Relaxed structures: Sc2Se3

In Sc2Se3, one Sc atom in 12 (site 1 of 2) was replaced by Ti, Y or Pb. All runs used one cell of 30 atoms, in which the atoms and the lattice relaxed.

Ti substituting for Sc (site 1 of 2) in Sc2Se3 (C2/c), 1 in 12, spin-polarized, relaxed in r2SCAN:
30
Lattice="1.1201 -5.746 6.2231 1.1201 5.746 6.2231 -8.9241 0 6.2263" pbc="T T T"
Se 0.555 2.863 3.105
Sc -1.665 2.836 4.674
Se -0.484 -2.872 6.194
Se -3.985 -0.988 6.235
Se -0.477 0.986 6.225
Se -0.624 4.749 6.233
Sc -2.785 -2.825 7.78
Sc -6.164 -0.978 7.767
Sc 0.594 -0.978 7.794
Sc 0.581 2.894 7.805
Sc -2.785 4.738 7.78
Se -1.762 -4.743 9.333
Se -1.585 -0.988 9.326
Se -5.093 0.986 9.336
Se -1.659 2.876 9.347
Se -4.946 4.749 9.327
Se -5.086 -2.872 9.367
Se -8.282 -1.015 9.367
Se 1.639 1 9.364
Sc -3.925 -4.749 10.891
Ti -7.247 -2.876 10.893
Sc -7.247 0.991 10.893
Sc -0.525 0.997 10.893
Sc -3.905 2.836 10.887
Se -6.089 -4.746 12.42
Se -2.791 -2.87 12.437
Se -6.212 -1.015 12.419
Se -2.688 1.003 12.45
Se -6.125 2.863 12.455
Sc -5.031 -2.852 13.979

Ti substituting for Sc (site 1 of 2) in Sc2Se3 (C2/c), 1 in 12, spin-polarized, relaxed in PBEsol (doubtful):
30
Lattice="1.1007 -5.6564 6.131 1.1007 5.6564 6.131 -8.7199 0 6.1252" pbc="T T T"
Se 0.541 2.811 3.051
Sc -1.634 2.819 4.6
Se -0.465 -2.817 6.099
Se -3.837 -0.935 6.127
Se -0.516 0.939 6.134
Se -0.539 4.703 6.142
Sc -2.716 -2.797 7.661
Sc -6.012 -0.949 7.651
Sc 0.579 -0.949 7.671
Sc 0.564 2.825 7.674
Sc -2.716 4.696 7.661
Se -1.652 -4.697 9.192
Se -4.967 -2.817 9.224
Se -1.595 -0.935 9.196
Se -4.916 0.939 9.189
Se -1.607 2.834 9.207
Se -4.893 4.703 9.181
Se -8.144 -1.008 9.259
Sc -3.835 -4.688 10.717
Ti -7.076 -2.832 10.724
Sc -7.076 0.97 10.724
Sc -0.496 0.969 10.737
Sc -3.798 2.819 10.723
Se -6.031 -4.684 12.222
Se -2.724 -2.822 12.247
Se -6.008 -1.008 12.189
Se -2.68 0.96 12.262
Se -5.973 2.811 12.272
Sc -4.895 -2.831 13.78
Se -7.02 0.973 15.357

Y substituting for Sc (site 1 of 2) in Sc2Se3 (C2/c), 1 in 12, relaxed in r2SCAN:
30
Lattice="1.142 -5.7554 6.2775 1.142 5.7554 6.2775 -9.081 0 6.2776" pbc="T T T"
Sc -5.051 0.998 4.729
Sc -1.697 2.829 4.701
Se -0.634 -2.884 6.295
Se -4.052 -1.015 6.282
Se -7.189 0.966 6.325
Se -0.462 1.008 6.255
Se -3.959 2.878 6.286
Sc -2.832 -2.852 7.847
Sc 0.54 -1.027 7.838
Sc 0.562 2.944 7.82
Sc -2.832 4.74 7.847
Sc -6.204 -1.027 7.856
Se -8.421 -0.93 9.332
Se -1.778 -4.769 9.42
Se -5.03 -2.884 9.399
Se -1.612 -1.015 9.412
Se -5.202 1.008 9.438
Se 1.525 0.966 9.369
Se -1.705 2.878 9.408
Se -4.982 4.763 9.428
Y -7.373 -2.952 10.986
Sc -7.373 1.027 10.986
Sc -0.613 0.998 10.965
Sc -3.967 2.829 10.993
Se 0.46 -0.993 12.543
Se -6.324 -0.93 12.64
Se -2.744 0.987 12.552
Se -6.237 2.891 12.555
Sc -5.084 -2.811 14.151
Se -7.366 -2.864 15.694

Y substituting for Sc (site 1 of 2) in Sc2Se3 (C2/c), 1 in 12, relaxed in PBEsol:
30
Lattice="1.127 -5.6865 6.1949 1.127 5.6865 6.1949 -8.9369 0 6.1906" pbc="T T T"
Sc -1.67 2.808 4.638
Sc -4.973 0.972 4.664
Se -0.624 -2.851 6.209
Se -3.949 -0.987 6.197
Se -7.109 0.937 6.237
Se -0.486 0.977 6.174
Se -3.895 2.843 6.202
Sc -2.785 -2.835 7.742
Sc 0.53 -1.006 7.733
Sc 0.555 2.895 7.719
Sc -2.785 4.697 7.742
Sc -6.1 -1.006 7.751
Se -8.319 -0.895 9.2
Se 1.54 0.937 9.247
Se -1.71 -4.731 9.294
Se -4.945 -2.851 9.275
Se -1.62 -0.987 9.287
Se -5.083 0.977 9.31
Se -1.674 2.843 9.282
Se -4.934 4.724 9.301
Y -7.253 -2.894 10.837
Sc -7.253 1.003 10.837
Sc -0.597 0.972 10.82
Sc -3.899 2.808 10.845
Se 0.492 -0.962 12.377
Se -2.732 0.956 12.385
Se -6.134 2.857 12.386
Se -6.187 -0.895 12.475
Sc -4.997 -2.791 13.959
Se -7.245 -2.83 15.483

Pb substituting for Sc (site 1 of 2) in Sc2Se3 (C2/c), 1 in 12, relaxed in r2SCAN:
30
Lattice="1.1559 -5.7499 6.2945 1.1559 5.7499 6.2945 -9.1603 0 6.289" pbc="T T T"
Sc -5.066 0.986 4.747
Sc -1.709 2.82 4.705
Se -0.46 1.004 6.245
Se -0.701 -2.881 6.314
Se -4.078 -1.031 6.295
Se -3.978 2.876 6.303
Se -7.152 0.947 6.375
Sc 0.534 -1.038 7.844
Sc 0.55 2.939 7.836
Sc -2.853 -2.857 7.866
Sc -6.241 -1.038 7.888
Sc -2.853 4.736 7.866
Se -8.515 -0.875 9.299
Se -1.78 -4.777 9.442
Se -5.006 -2.881 9.418
Se -1.629 -1.031 9.437
Se 1.445 0.947 9.356
Se -1.729 2.876 9.428
Se -5.247 1.004 9.486
Se -5.006 4.757 9.46
Pb -7.434 -2.889 11.01
Sc -7.434 1.044 11.01
Sc -0.641 0.986 10.985
Sc -3.998 2.82 11.027
Se 0.455 -0.993 12.566
Se -2.771 0.973 12.585
Se -6.287 2.881 12.6
Se -6.352 -0.875 12.722
Sc -5.101 -2.811 14.19
Se -7.425 -2.869 15.715

Pb substituting for Sc (site 1 of 2) in Sc2Se3 (C2/c), 1 in 12, relaxed in PBEsol:
30
Lattice="1.1335 -5.6864 6.216 1.1335 5.6864 6.216 -9.0076 0 6.2152" pbc="T T T"
Sc -1.678 2.803 4.645
Sc -4.975 0.955 4.69
Se -0.695 -2.862 6.239
Se -3.97 -1.008 6.22
Se -0.491 0.969 6.165
Se -3.912 2.842 6.227
Se -7.058 0.922 6.291
Sc 0.516 -1.018 7.744
Sc 0.535 2.891 7.744
Sc -2.809 -2.852 7.77
Sc -6.133 -1.018 7.795
Sc -2.809 4.696 7.77
Se -8.417 -0.821 9.159
Se 1.441 0.922 9.248
Se -1.71 -4.748 9.324
Se -4.922 -2.862 9.3
Se -1.647 -1.008 9.319
Se -1.705 2.842 9.312
Se -4.957 4.723 9.347
Se -5.126 0.969 9.374
Sc -0.642 0.955 10.85
Pb -7.312 -2.808 10.877
Sc -7.312 1.017 10.877
Sc -3.939 2.803 10.894
Se 0.473 -0.964 12.409
Se -2.773 0.939 12.432
Se -6.189 2.855 12.444
Se -6.207 -0.821 12.595
Sc -5.018 -2.795 14.011
Se -7.302 -2.831 15.527
